Crystal record: FeIrGa (P-62m)

The starting structure is a calculated one from the Alexandria database (agm002272576).

How was it computed?
The geometry is from PBEsol (420 eV cutoff) under symmetry constraints. Single-point runs followed with the hybrid HSE06. Values from the machine-learned potential PET-OMat-S follow a separate relaxation.

Computing times, on virtual CPUs of a shared AMD EPYC server
Method | k-points | One run
PBEsol | 5×5×12 | 78 s on 1 CPU
r2SCAN | 5×5×12 | 85 s on 1 CPU
HSE06 | 5×5×11 | 92 s on 12 CPUs
PET-OMat-S | n/a | under 1 s on 1 CPU
PBEsol+DMFT (w2dynamics) | 12×6×6 | not given
One run is the wall time to compute the 9-atom cell from scratch, at fixed geometry with those k-points, plus any analysis of its bands, orbitals and charges, which differs between methods. DMFT's k-points and times are for primitive cells, which can have fewer atoms, and one run covers its bands and all the iterations of its loop.

HSE06 tends to make a metal's bands too wide and its moments too large, so a GGA is often nearer to measurement. The density of states is a broadened average over interpolated bands, and can be 20% or more from the value at the Fermi level itself. Bulk FeIrGa was computed with parallel spins. At its relaxed geometry under PBEsol, the lower of two antiparallel starts ends about 80 meV per magnetic atom higher, and no other order was tried.

Where are the atoms?
The crystal is hexagonal (P-62m). Its primitive cell in POSCAR format:
FeIrGa
1.0
7.1137 0 0
-3.5568 6.1606 0
0 0 2.7786
Fe Ga Ir
3 3 3
Direct
0 0.628 0
0.628 0 0
0.372 0.372 0
0 0.2973 0.5
0.2973 0 0.5
0.7027 0.7027 0.5
0 0 0
0.6667 0.3333 0.5
0.3333 0.6667 0.5

What does the calculation predict?
Property | Method and value
Formation energy (eV/atom) | PBEsol gives −0.183, PET-OMat-S gives −0.175
Spin moment per atom (μB) | PBEsol gives 0.99, HSE06 gives 1.24
Volume per atom (Å³) | PBEsol gives 13.53, PET-OMat-S gives 14.20
Bulk modulus (GPa) | PBEsol gives 202, PET-OMat-S gives 160
Density of states at E_F (states/eV per atom) | PBEsol gives 0.58, HSE06 gives 0.27
Shear modulus (GPa) | PBEsol gives 68, PET-OMat-S gives 52

It has no band gap in PBEsol, and the states at the Fermi level are mainly Fe d and Ir d. It has none in HSE06 either. Dynamical mean-field theory (PBEsol+DMFT in w2dynamics; U = 6.6 eV and J = 0.82 eV on Fe d) describes the paramagnet at 600 K. Such results depend on U and J. The paramagnet is a bad metal, in which d electrons of Fe scatter too strongly to form quasiparticles, so it has no mass enhancement. It has unscreened d moments of up to 2.3 μB.

What is known of its stability?
At 0 K, PBEsol finds no imaginary vibration at the zone centre.